Relaxed structures: GeSi7

In GeSi7, one Ge atom in 4 (site 2 of 2) was replaced by Ga or In. All runs used one cell of 32 atoms, in which the atoms and the lattice relaxed.

Ga substituting for Ge (site 2 of 2) in GeSi7 (Pm), 1 in 4, relaxed in PBEsol (VASP) (doubtful):
32
Lattice="0 -7.6757 0 7.7423 -3.8379 0.0022 0.0031 3.8379 10.9691" pbc="T T T"
Si 1.91 -7.676 1.346
Si 1.91 -3.838 1.346
Si 5.836 -7.657 1.421
Si 5.836 -3.857 1.421
Ge 3.864 -7.682 2.746
Ge 3.864 -3.831 2.746
Si 0.012 -3.846 2.754
Si 0.012 0.008 2.754
Si 0.013 -5.757 4.135
Si 0.008 -1.919 4.125
Si 3.867 -5.757 4.169
Si 3.865 -1.919 4.177
Si 1.928 -5.757 5.497
Si 5.816 -5.757 5.497
Si 1.93 -1.919 5.495
Si 5.817 -1.919 5.498
Si 1.936 -3.838 6.849
Si 1.936 0 6.849
Si 5.811 -7.676 6.877
Si 5.811 -3.838 6.877
Si 0.019 -3.845 8.208
Si 3.855 -3.83 8.213
Si 0.019 0.007 8.208
Si 3.855 -0.008 8.213
Si 3.852 -5.757 9.582
Si 0.022 -1.919 9.567
Si 3.845 -1.919 9.585
Si 0.031 1.919 9.57
Si 1.925 -1.919 10.942
Ga 5.814 -1.919 10.908
Si 1.933 1.919 10.942
Ge 5.815 -5.757 10.95

In substituting for Ge (site 2 of 2) in GeSi7 (Pm), 1 in 4, relaxed in PBEsol (VASP):
32
Lattice="0 -7.7039 0 7.7767 -3.8519 0.0027 0.0038 3.8519 11.0258" pbc="T T T"
Si 1.918 -7.704 1.351
Si 1.918 -3.852 1.351
Si 5.861 -7.786 1.514
Si 5.861 -3.77 1.514
Ge 3.861 -7.723 2.787
Si 0.031 -3.873 2.792
Ge 3.861 -3.833 2.787
Si 0.031 0.021 2.792
Si 0.005 -1.926 4.149
Si 0.029 -5.778 4.179
Si 3.888 -5.778 4.193
Si 3.869 -1.926 4.22
Si 1.943 -5.778 5.526
Si 5.842 -5.778 5.53
Si 1.936 -1.926 5.523
Si 5.843 -1.926 5.527
Si 5.837 -7.707 6.91
Si 1.945 -3.852 6.863
Si 5.837 -3.849 6.91
Si 1.945 0 6.863
Si 3.859 -3.858 8.234
Si 0.033 -3.845 8.229
Si 0.033 -0.007 8.229
Si 3.859 0.006 8.234
Si 0.138 1.926 9.541
Si 3.872 -5.778 9.627
Si 0.019 -1.926 9.612
Si 3.756 -1.926 9.557
Ge 5.842 -5.778 10.99
Si 1.909 -1.926 11
In 5.84 -1.926 10.964
Si 1.966 1.926 11.001
